Cd3B2Sn3C2 (P-6m2)

Cd3B2Sn3C2 was built from Hg3B2Ge3C2 (P-6m2; itself made from Al3BC by substitution) by replacing Hg by Cd, then replacing Ge by Sn.

How was it computed?
The geometry is from PBE (VASP, 520 eV cutoff) under symmetry constraints. Values from the machine-learned potential PET-OMAD-S follow a separate relaxation.

Computing times, on virtual CPUs of a shared server
Method | k-points | One run
PBE (VASP) | 10×10×2 | 3.2 min on 1 CPU
r2SCAN (VASP) | 10×10×2 | 9.8 min on 1 CPU
PET-OMAD-S | n/a | under 1 s on 1 CPU
One run is the wall time to compute the 10-atom cell from scratch, at fixed geometry with those k-points, plus any analysis of its bands, orbitals and charges, which differs between methods.

A machine-learned potential finds that this structure, once disturbed, distorts and gains at least 16 meV per atom. The density of states is a broadened average over interpolated bands, and can be 20% or more from the value at the Fermi level itself. The formation energy's elemental references include diamond-cubic C.

Where are the atoms?
data_Cd3B2Sn3C2
_symmetry_space_group_name_H-M 'P-6m2'
_symmetry_Int_Tables_number 187
_cell_length_a 3.871
_cell_length_b 3.871
_cell_length_c 14.152
_cell_angle_alpha 90
_cell_angle_beta 90
_cell_angle_gamma 120
loop_
_atom_site_label
_atom_site_fract_x
_atom_site_fract_y
_atom_site_fract_z
B1 0 0 0.2253
C1 0.3333 0.6667 0
C2 0.6667 0.3333 0.5
Sn1 0.3333 0.6667 0.1633
Sn2 0 0 0.5
Cd1 0.6667 0.3333 0.3221
Cd2 0 0 0

What does the calculation predict?
Method | Formation energy (eV/atom) | Volume per atom (Å³) | Bulk modulus (GPa) | Density of states at E_F (states/eV per atom)
PBE | 0.930 | 18.36 | n/a | 0.25
PET-OMAD-S | 0.934 | 17.49 | 87 | n/a

It has no band gap in PBE.

What is known of its stability?
At 0 K, PET-OMAD-S finds it unstable, with imaginary vibration at the zone centre (down to 55i cm⁻¹). In PBE it is unstable against its elements.